Relaxed structures: WGe2

In WGe2, one W atom in 9 was replaced by Hf or Re. All runs used one cell of 27 atoms, in which the atoms and the lattice relaxed.

Hf substituting for W in WGe2 (I4/mmm), 1 in 9, relaxed in r2SCAN:
{"group": "I4/mmm", "cell": {"a": 10.014, "c": 8.247}, "sites": [["Ge", "4e", 0, 0, 0.3397], ["Ge", "16m", 0.1698, 0.1698, 0.1632], ["Ge", "16n", 0, 0.3327, 0.3378], ["Hf", "2a", 0, 0, 0], ["W", "8h", 0.1674, 0.1674, 0.5], ["W", "8i", 0, 0.3346, 0]]}

Hf substituting for W in WGe2 (I4/mmm), 1 in 9, relaxed in PBEsol:
{"group": "I4/mmm", "cell": {"a": 9.959, "c": 8.248}, "sites": [["Ge", "4e", 0, 0, 0.3389], ["Ge", "16m", 0.1695, 0.1695, 0.1637], ["Ge", "16n", 0, 0.3327, 0.3373], ["Hf", "2a", 0, 0, 0], ["W", "8h", 0.1674, 0.1674, 0.5], ["W", "8i", 0, 0.3346, 0]]}

Hf substituting for W in WGe2 (I4/mmm), 1 in 9, relaxed in HSE06:
{"group": "I4/mmm", "cell": {"a": 9.988, "c": 8.232}, "sites": [["Ge", "4e", 0, 0, 0.3395], ["Ge", "16m", 0.17, 0.17, 0.1634], ["Ge", "16n", 0, 0.3326, 0.3377], ["Hf", "2a", 0, 0, 0], ["W", "8h", 0.1674, 0.1674, 0.5], ["W", "8i", 0, 0.3345, 0]]}

Re substituting for W in WGe2 (I4/mmm), 1 in 9, relaxed in r2SCAN:
{"group": "I4/mmm", "cell": {"a": 9.951, "c": 8.19}, "sites": [["Ge", "4e", 0, 0, 0.338], ["Ge", "16m", 0.1668, 0.1668, 0.1627], ["Ge", "16n", 0, 0.3333, 0.3375], ["Re", "2a", 0, 0, 0], ["W", "8h", 0.1662, 0.1662, 0.5], ["W", "8i", 0, 0.3319, 0]]}

Re substituting for W in WGe2 (I4/mmm), 1 in 9, relaxed in PBEsol:
{"group": "I4/mmm", "cell": {"a": 9.898, "c": 8.198}, "sites": [["Ge", "4e", 0, 0, 0.3377], ["Ge", "16m", 0.1667, 0.1667, 0.1631], ["Ge", "16n", 0, 0.3333, 0.337], ["Re", "2a", 0, 0, 0], ["W", "8h", 0.1664, 0.1664, 0.5], ["W", "8i", 0, 0.3321, 0]]}

Re substituting for W in WGe2 (I4/mmm), 1 in 9, relaxed in HSE06:
{"group": "I4/mmm", "cell": {"a": 9.927, "c": 8.165}, "sites": [["Ge", "4e", 0, 0, 0.3379], ["Ge", "16m", 0.1668, 0.1668, 0.1626], ["Ge", "16n", 0, 0.3333, 0.3375], ["Re", "2a", 0, 0, 0], ["W", "8h", 0.1662, 0.1662, 0.5], ["W", "8i", 0, 0.3318, 0]]}
